Monoclinic Pt3Au2Cu from first principles

The starting structure is that of PtAu (R-3m), with 1/3 of the Au replaced by Cu in one ordered arrangement.

Method
Structure relaxed by PBE in the program VASP. Relaxed separately: the machine-learned potential PET-MAD-S 1.6.

Computing times, on virtual CPUs of a shared server
Method | k-points | One run
PBE (VASP) | 13×13×13 | 4.2 min on 6 CPUs
PET-MAD-S 1.6 | n/a | under 1 s on 1 CPU
One run is the wall time to compute the 6-atom cell from scratch, at fixed geometry with those k-points, plus any analysis of its bands, orbitals and charges, which differs between methods.

The density of states is a broadened average over interpolated bands, and can be 20% or more from the value at the Fermi level itself.

Properties
Formation energy (eV/atom): PBE gives −0.043, PET-MAD-S 1.6 gives −0.045
Volume per atom (Å³): PBE gives 15.77, PET-MAD-S 1.6 gives 15.43
Bulk modulus (GPa): PET-MAD-S 1.6 gives 188
Density of states at E_F (states/eV per atom): PBE gives 0.55

It has no band gap in PBE, and the states at the Fermi level are mainly Pt d.

Stability
At 0 K, PET-MAD-S 1.6 finds no imaginary vibration in a supercell of 48 atoms.

Structure
The crystal is monoclinic (C2/m). Its primitive cell in extended XYZ format, in Å:
6
Lattice="0 -2.8164 0 -4.7547 1.4082 -0.0865 -1.3488 1.4082 -7.0903" pbc="T T T"
Cu -3.052 1.408 -3.588
Pt -5.115 0 -2.505
Pt -0.988 0 -4.672
Pt 0 0 0
Au -2.57 0 -1.315
Au -3.534 0 -5.862